Monoclinic AuCu4Ag2In2 from first principles

AuCu4Ag2In2 was modelled from AuAg6In2 (C2/m) by replacing 66.7% of the Ag by Cu in an ordered pattern.

How was it computed?
The DFT code relaxed the cell in r2SCAN, with the DFT code's soft PAW datasets, plane waves to 500 eV, Gaussian smearing of 0.1 eV. A copy was also relaxed with the hybrid HSE06 and PBEsol.

Computing times, on virtual CPUs of a shared AMD EPYC server
Method | k-points | One run
r2SCAN | 8×8×4 | 2.4 min on 1 CPU
PBEsol | 8×8×4 | 86 s on 1 CPU
r2SCAN+SOC | 8×8×4 | 4.2 min on 16 CPUs
HSE06 | 8×8×4 | 2.3 min on 8 CPUs
One run is the wall time to compute the 9-atom cell from scratch, at fixed geometry with those k-points, plus any analysis of its bands, orbitals and charges, which differs between methods.

r2SCAN: This metal's shear constants change too much with the k-mesh or smearing to give. HSE06 tends to make a metal's bands too wide and its moments too large, so a GGA is often nearer to measurement. The density of states is a broadened average over interpolated bands, and can be 20% or more from the value at the Fermi level itself.

What does the calculation predict?
Formation energy (eV/atom): r2SCAN gives 0.003, HSE06 gives −0.054, PBEsol gives −0.004
Volume per atom (Å³): r2SCAN gives 15.64, HSE06 gives 16.03, PBEsol gives 15.31
Density of states within 0.4 eV of E_F (states/eV per atom): r2SCAN gives 0.26, HSE06 gives 0.23, PBEsol gives 0.27

It has no band gap in r2SCAN. It has none in HSE06 either.

What is known of its stability?
At 0 K, the machine-learned potential PET-OMat-S finds no imaginary vibration in a supercell of 36 atoms.

Where are the atoms?
The crystal is monoclinic (C2/m). Its primitive cell in fractional coordinates:
a, b, c = 5.03, 5.03, 8.886 Å; α, β, γ = 106.87°, 106.87°, 41.2°
Ag 0.0108 0.0108 0.6629
Ag 0.9892 0.9892 0.3371
Cu 0.3275 0.3275 0.0958
Cu 0.6725 0.6725 0.9042
Cu 0.3302 0.3302 0.4599
Cu 0.6698 0.6698 0.5401
In 0.3219 0.3219 0.7695
In 0.6781 0.6781 0.2305
Au 0 0 0